Fe2Ir5Ni2 (C2/m)

The starting structure is a calculated one from the Alexandria database (agm005568075).

Method
The geometry is from r2SCAN (our DFT code, 500 eV cutoff) under symmetry constraints. Single-point runs followed with the hybrid HSE06 (our DFT code). Values from PBEsol (our DFT code) follow a separate relaxation.

Computing times, on virtual CPUs of a shared AMD EPYC server
Method | k-points | One run
r2SCAN (our DFT code) | 9×9×5 | 2.8 min on 2 CPUs
r2SCAN (VASP) | 9×9×5 | not given
PBEsol (our DFT code) | 9×9×5 | 2.1 min on 1 CPU
r2SCAN (our DFT code, second run) | 9×9×5 | 64 s on 2 CPUs
OFR2 (VASP) | 9×9×5 | not given
HSE06 (our DFT code) | 9×9×5 | 94 s on 16 CPUs
HISS (our DFT code) | 9×9×5 | 1.7 min on 16 CPUs
PBEsol+DMFT (w2dynamics) | 10×10×6 | not given
One run is the wall time to compute the 9-atom cell from scratch, at fixed geometry with those k-points, plus any analysis of its bands, orbitals and charges, which differs between methods. DMFT's k-points and times are for primitive cells, which can have fewer atoms, and one run covers its bands and all the iterations of its loop.

r2SCAN tends to overstate a metal's moments. HSE06 tends to make a metal's bands too wide and its moments too large, so a GGA is often nearer to measurement. The density of states is a broadened average over interpolated bands, and can be 20% or more from the value at the Fermi level itself. Bulk Fe2Ir5Ni2 was computed with parallel spins. At its relaxed geometry under PBEsol, the lower of two antiparallel starts ends about 30 meV per magnetic atom lower, so the moment, gap and stability given are not the ground state's. That test may not hold for r2SCAN, which finds much larger moments.

Structure
The crystal is monoclinic (C2/m). Its primitive cell in extended XYZ format, in Å:
9
Lattice="5.56 -1.889 0.0018 5.56 1.889 0.0018 -1.8625 0 5.637" pbc="T T T"
Fe -0.023 0 3.737
Fe 9.28 0 1.904
Ni 3.732 0 3.761
Ni 5.526 0 1.88
Ir 0 0 0
Ir 1.873 0 1.895
Ir 7.385 0 3.745
Ir 3.715 0 0.018
Ir 5.543 0 5.623

Stability
At 0 K, PBEsol finds no imaginary vibration at the zone centre.

Properties
Property | r2SCAN | HSE06 | PBEsol
Formation energy (eV/atom) | −0.014 | n/a | 0.017
Spin moment per atom (μB) | 0.96 | 1.16 | 0.63
Volume per atom (Å³) | 13.16 | n/a | 12.77
Bulk modulus (GPa) | n/a | n/a | 283
Density of states at E_F (states/eV per atom) | 0.95 | 0.53 | 1.27

It has no band gap in r2SCAN, and the states at the Fermi level are mainly Ir d and Ni d. It has none in HSE06 or HISS either. The machine-learned potential PET-OMat-S disagrees on the bulk modulus, giving 208 GPa. Dynamical mean-field theory (PBEsol+DMFT in w2dynamics; U = 6.6 eV and J = 0.82 eV on Fe d; U = 8.5 eV and J = 0.93 eV on Ni d) describes the paramagnet at 600 K. Such results depend on U and J. The paramagnet is a metal whose quasiparticles are damped, so its mass enhancement is rough. It has a mass enhancement of 2.7 and unscreened d moments of up to 1.9 μB.